NbPt3SSe7 (P3m1)

This crystal was derived from TaPt3SSe7 (P3m1; itself made from PtSe2 by substitution) by replacing Ta by Nb.

Structure relaxed by rev-vdW-DF2 in the program VASP.

Computing times, on virtual CPUs of a shared server
Method | k-points | One run
rev-vdW-DF2 (VASP) | 10×10×2 | 3.5 min on 16 CPUs
One run is the wall time to compute the 12-atom cell from scratch, at fixed geometry with those k-points, plus any analysis of its bands, orbitals and charges, which differs between methods.

The density of states is a broadened average over interpolated bands, and can be 20% or more from the value at the Fermi level itself. The formation energy's elemental references include the S8 molecule.

The crystal is trigonal (P3m1). Its primitive cell in extended XYZ format, in Å:
12
Lattice="3.6902 0 0 -1.8451 3.1958 0 0 0 21.4878" pbc="T T T"
S 0 0 9.243
Se 0 0 3.882
Se 1.845 1.065 1.361
Se 1.845 1.065 6.566
Se 0 0 14.95
Se 1.845 1.065 12.225
Se 0 0 20.162
Se 1.845 1.065 17.637
Nb 0 2.131 10.625
Pt 0 2.131 0.017
Pt 0 2.131 5.216
Pt 0 2.131 16.3

Property | rev-vdW-DF2
Formation energy (eV/atom) | −0.498
Volume per atom (Å³) | 21.12
Density of states within 0.4 eV of E_F (states/eV per atom) | 0.35

It has no band gap in rev-vdW-DF2, and the states at the Fermi level are mainly Nb d and Se p.